CaAl2S4 (R-3m)

This crystal was derived from MgAl2S4 (R-3m) by replacing Mg by Ca.

How was it computed?
The geometry is from r2SCAN+D3(BJ) (our DFT code, 500 eV cutoff) under symmetry constraints. Single-point runs followed with G0W0@r2SCAN (VASP). Values from rVV10 (our DFT code) follow a separate relaxation.

Computing times, on virtual CPUs of a shared AMD EPYC server
Method | k-points | One run
r2SCAN+D3(BJ) (our DFT code) | 8×8×8 | 37 s on 1 CPU
r2SCAN+D3(BJ) (VASP) | 8×8×8 | not given
rVV10 (our DFT code) | 8×8×8 | 29 s on 1 CPU
r2SCAN+rVV10 (VASP) | 8×8×8 | not given
DD-r2SCANH (our DFT code) | 4×4×4 | 61 s on 1 CPU
HSE06+D3(BJ) (our DFT code) | 4×4×4 | 45 s on 1 CPU
G0W0@r2SCAN (VASP) | 4×4×4 | not given
evGW0@r2SCAN (VASP) | 4×4×4 | not given
RPA@r2SCAN (VASP) | n/a | not given
One run is the wall time to compute the 7-atom cell from scratch, at fixed geometry with those k-points, plus any analysis of its bands, orbitals and charges, which differs between methods. One run of DD-r2SCANH (our DFT code) leaves out the run for its permittivity. Semilocal runs correct the energies, forces and stresses of HSE06+D3(BJ) (our DFT code) for a coarse k-mesh, and a single run's time leaves them out. The RPA's time for a cell covers about twenty starts of its program, on the primitive cell and several k-meshes, which count as one run.

The G0W0@r2SCAN gap is rough, as its basis and k-mesh aren't fully converged. The formation energy's elemental references include the S8 molecule.

What does the calculation predict?
Property | r2SCAN+D3(BJ) | G0W0@r2SCAN | rVV10
Band gap (eV) | 2.29 | 3.53 | 1.44
Formation energy (eV/atom) | −1.600 | n/a | −1.496
Volume per atom (Å³) | 22.04 | n/a | 22.62
Bulk modulus (GPa) | n/a | n/a | 41
Harmonic-mean electron mass (m_e) | 0.305 | n/a | 0.262
Harmonic-mean hole mass (m_e) | 0.84 | n/a | 0.82

In r2SCAN+D3(BJ) the gap is direct; the valence edge is mainly S p; the conduction edge is mainly Al s and S s. The self-consistent evGW0@r2SCAN in the program VASP gives a band gap of 3.67 eV.

What is known of its stability?
At 0 K, r2SCAN+D3(BJ) finds no imaginary vibration at the zone centre. The RPA's numerical error is about 5 meV per atom in a crystal with a clear gap and 15 in one without, or at times three times that, so it doesn't resolve smaller differences. In RPA@r2SCAN (VASP), at the r2SCAN+D3(BJ) geometry, this crystal's formation energy from the elements is −1.669 eV/atom.

Where are the atoms?
Trigonal, R-3m (No. 166, hexagonal axes), with a = 3.769 Å, c = 37.615 Å
Ca 3a (0, 0, 0)
Al 6c (0, 0, 0.2331)
S 6c (0, 0, 0.1243), 6c (0, 0, 0.2901)

Ca has 6 S at 2.72 Å; Al has 4 S at 2.15 to 2.36 Å.